Ag2MnTlF7 (Imma)

The starting structure is that of Ag2NiInF7 (Imma), with Ni replaced by Mn, and In replaced by Tl.

VASP relaxed the atoms and the lattice in PBE+U, with PBE PAW potentials (F, Mn_pv, Ag, Tl_d), a 520 eV cutoff, Gaussian smearing of 0.05 eV, U = 3.9 eV on Mn d and 4×4×4 k-points along the computed cell's own vectors. r2SCAN was run once at that geometry, with no U, from the same starting spins. The spins are collinear and spin–orbit coupling is left out, so no moment has an orbital part. An atom's moment is the part within a sphere round it, so the atoms' moments needn't add up to the cell's. In a test, such moments on V to Ni lay typically 0.2 to 0.4 μB from measured ordered moments. In a test, a search of spin orders like the one below ended with antiparallel spins for three in four known antiferromagnets, and with parallel ones for seven in eight ferromagnets.

Computing times, on virtual CPUs of a shared Intel Xeon server
Method | k-points | Work | Runs | Total CPU time
PBE+U (VASP) | 4×4×4 | 1 cell of 22 atoms, relaxed | 6 | 5.1 h
r2SCAN (VASP) | 4×4×4 | 1 cell of 22 atoms, fixed geometry | 1 | 3 h
A total includes any relaxation, mostly from another method's geometry, and further runs for band edges, spin states, other properties or references, whose cells and meshes can differ.

The PBE+U formation energy is against the pure elements, each relaxed by the same method but with no U on Mn. It includes the fitted corrections of Wang et al. (2021) that the Materials Project uses: −0.462 eV for each F and −1.668 eV for each Mn. In a test on known compounds, such values lay typically 0.05 eV per atom from measured enthalpies, and over 0.18 in one case of ten. It doesn't show whether the crystal is stable against other compounds.

Net spin moment of the 22-atom cell: PBE+U gives 0.00 μB, r2SCAN gives 0.00 μB
Formation energy: PBE+U gives −2.036 eV/atom
Volume: PBE+U gives 16.14 Å³ per atom

In PBE+U the state given has antiparallel spins that cancel, and a gap at the computed k-points. Its spins started with sizes of 5 μB on Mn. The crystal was first relaxed from a start with parallel spins, and one other pattern of signs was then tried at that geometry. That lay 7 meV per atom of Mn below the first state, so it was relaxed in its turn and is the one given. The first had parallel spins, with a net moment of 9.78 μB for this cell. So small a difference leaves the true order open. The relaxation kept the symmetry of the atoms and their starting spins. Any distortions of under 0.02 Å were then averaged out.

The crystal is orthorhombic (Imma). Its 22-atom cell in JSON:
{"lattice_angstrom": [[-3.9366, 5.6214, 4.0109], [3.9366, -5.6214, 4.0109], [3.9366, 5.6214, -4.0109]], "species": ["F", "F", "F", "F", "F", "F", "F", "F", "F", "F", "F", "F", "F", "F", "Mn", "Mn", "Ag", "Ag", "Ag", "Ag", "Tl", "Tl"], "fractional": [[0.345, 0.7422, 0.6027], [0.6395, 0.7422, 0.8973], [0.0602, 0.6547, 0.8336], [0.3211, 0.2266, 0.6664], [0.3211, 0.6547, 0.0945], [0.0602, 0.2266, 0.4055], [0.9398, 0.7734, 0.5945], [0.6789, 0.3453, 0.9055], [0.6789, 0.7734, 0.3336], [0.9398, 0.3453, 0.1664], [0.0634, 0.8134, 0.25], [0.655, 0.2578, 0.3973], [0.3605, 0.2578, 0.1027], [0.9366, 0.1866, 0.75], [0.0, 0.0, 0.5], [0.0, 0.5, 0.0], [0.5, 0.0, 0.5], [0.0, 0.0, 0.0], [0.5, 0.5, 0.5], [0.5, 0.0, 0.0], [0.0, 0.5, 0.5], [0.5, 0.5, 0.0]]}

Spin moments in μB, in the same order of atoms:
PBE+U: 0.00 0.00 0.00 0.00 0.00 0.00 0.00 0.00 0.00 0.00 0.00 0.00 0.00 0.00 4.61 −4.61 0.00 0.00 0.00 0.00 0.00 0.00
r2SCAN: 0.00 0.00 −0.01 0.01 −0.01 0.01 0.01 −0.01 0.01 −0.01 0.00 0.00 0.00 0.00 4.48 −4.48 0.00 0.00 0.00 0.00 0.00 0.00